Relaxed structures: CoNiCuAl3

In CoNiCuAl3, every Co atom was replaced by Ru or Pt. Each began in the structure of CoNiCuAl3, and the atoms and the lattice relaxed within its symmetry.

CoNiCuAl3 (P3m1), relaxed in PBEsol (VASP):
{"group": "P3m1", "cell": {"a": 4.057, "c": 5.024}, "sites": [["Al", "1a", 0, 0, 0.3381], ["Al", "1b", "1/3", "2/3", 0.9957], ["Al", "1c", "2/3", "1/3", 0.6662], ["Co", "1a", 0, 0, 0.831], ["Cu", "1c", "2/3", "1/3", 0.1578], ["Ni", "1b", "1/3", "2/3", 0.5112]]}

PtNiCuAl3 (P3m1), held on the lattice of CoNiCuAl3, relaxed in PBEsol (VASP):
{"group": "P3m1", "cell": {"a": 4.057, "c": 5.024}, "sites": [["Al", "1a", 0, 0, 0.3363], ["Al", "1b", "1/3", "2/3", 0.0151], ["Al", "1c", "2/3", "1/3", 0.6481], ["Cu", "1c", "2/3", "1/3", 0.1637], ["Ni", "1b", "1/3", "2/3", 0.504], ["Pt", "1a", 0, 0, 0.8328]]}
